Relaxed structures: PtSi

One point defect at a time was put into PtSi: Pt vacancy; Si-on-Pt antisite; Si interstitial. The perfect cell has 32 atoms. Its lattice was held, and the atoms relaxed.

A neutral Si interstitial in PtSi (Pnma), 32-atom cell, relaxed in PBEsol (VASP):
33
Lattice="-5.58 0 -5.9253 5.58 0 -5.9253 5.58 -7.2069 0" pbc="T T T"
Pt -0.008 -0.884 -10.72
Pt 2.756 -4.526 -9.997
Si 6.589 -6.333 -9.371
Si 0.845 -2.703 -9.355
Si -0.974 -0.925 -8.383
Si 4.635 -4.8 -8.306
Pt 2.813 -6.341 -7.747
Pt 8.393 -6.271 -7.747
Pt 2.612 -2.703 -7.746
Pt 5.512 -2.703 -7.067
Pt 5.65 -6.434 -6.993
Pt -0.13 -2.703 -6.98
Si 1.847 -4.522 -6.405
Si 7.323 -4.492 -6.436
Si -3.837 -0.914 -6.436
Si 1.847 -0.883 -6.405
Si -2.057 -2.703 -5.592
Si 3.776 -2.703 -5.452
Si 3.781 -6.35 -5.434
Si 9.361 -6.262 -5.434
Pt 0.042 -4.568 -4.778
Pt 5.572 -4.521 -4.795
Pt 0.042 -0.838 -4.778
Pt 2.852 -4.539 -4.109
Pt -2.824 -0.879 -4.071
Pt 2.852 -0.866 -4.109
Si 1.254 -2.703 -3.728
Si 6.589 -6.279 -3.446
Si -1.103 -2.703 -3.418
Si 4.606 -4.48 -2.457
Si -0.945 -0.606 -2.381
Pt 2.697 -2.703 -1.903
Pt 5.65 -6.178 -1.067
